Relaxed structures: MgCePd

In MgCePd, every Mg atom was replaced by Cd or Hg. Each began in the structure of MgCePd, and the atoms and the lattice relaxed within its symmetry.

HgCePd (P-62m), spin-polarized, relaxed in PBEsol:
{"group": "P-62m", "cell": {"a": 7.656, "c": 3.84}, "sites": [["Ce", "3g", 0, 0.5999, 0.5], ["Hg", "3f", 0, 0.2638, 0], ["Pd", "1b", 0, 0, 0.5], ["Pd", "2c", "1/3", "2/3", 0]]}

CdCePd (P-62m), held on the lattice of MgCePd, spin-polarized, relaxed in PBEsol:
{"group": "P-62m", "cell": {"a": 7.487, "c": 4.037}, "sites": [["Cd", "3f", 0, 0.2495, 0], ["Ce", "3g", 0, 0.5898, 0.5], ["Pd", "1b", 0, 0, 0.5], ["Pd", "2c", "1/3", "2/3", 0]]}
